Relaxed structures: BaCl2

Hydrostatic pressure was applied to BaCl2. The atoms and the lattice relaxed at each pressure.

BaCl2 (Fm-3m), relaxed in LDA (ABINIT):
{"group": "Fm-3m", "cell": {"a": 7.141}, "sites": [["Ba", "4a", 0, 0, 0], ["Cl", "8c", 0.25, 0.25, 0.25]]}

BaCl2 (Fm-3m), relaxed in SCAN (VASP):
{"group": "Fm-3m", "cell": {"a": 7.316}, "sites": [["Ba", "4a", 0, 0, 0], ["Cl", "8c", 0.25, 0.25, 0.25]]}

BaCl2 (Fm-3m), at 2 GPa, relaxed in PBEsol (GPAW):
{"group": "Fm-3m", "cell": {"a": 7.118}, "sites": [["Ba", "4a", 0, 0, 0], ["Cl", "8c", 0.25, 0.25, 0.25]]}

BaCl2 (Fm-3m), at 2 GPa, relaxed in LDA (ABINIT):
{"group": "Fm-3m", "cell": {"a": 7.031}, "sites": [["Ba", "4a", 0, 0, 0], ["Cl", "8c", 0.25, 0.25, 0.25]]}

BaCl2 (Fm-3m), at 4 GPa, relaxed in PBEsol (GPAW):
{"group": "Fm-3m", "cell": {"a": 7.018}, "sites": [["Ba", "4a", 0, 0, 0], ["Cl", "8c", 0.25, 0.25, 0.25]]}

BaCl2 (Fm-3m), at 4 GPa, relaxed in LDA (ABINIT):
{"group": "Fm-3m", "cell": {"a": 6.941}, "sites": [["Ba", "4a", 0, 0, 0], ["Cl", "8c", 0.25, 0.25, 0.25]]}

BaCl2 (Fm-3m), at 6 GPa, relaxed in PBEsol (GPAW):
{"group": "Fm-3m", "cell": {"a": 6.934}, "sites": [["Ba", "4a", 0, 0, 0], ["Cl", "8c", 0.25, 0.25, 0.25]]}

BaCl2 (Fm-3m), at 6 GPa, relaxed in LDA (ABINIT):
{"group": "Fm-3m", "cell": {"a": 6.864}, "sites": [["Ba", "4a", 0, 0, 0], ["Cl", "8c", 0.25, 0.25, 0.25]]}

BaCl2 (Fm-3m), at 6 GPa, relaxed in SCAN (VASP):
{"group": "Fm-3m", "cell": {"a": 7.003}, "sites": [["Ba", "4a", 0, 0, 0], ["Cl", "8c", 0.25, 0.25, 0.25]]}
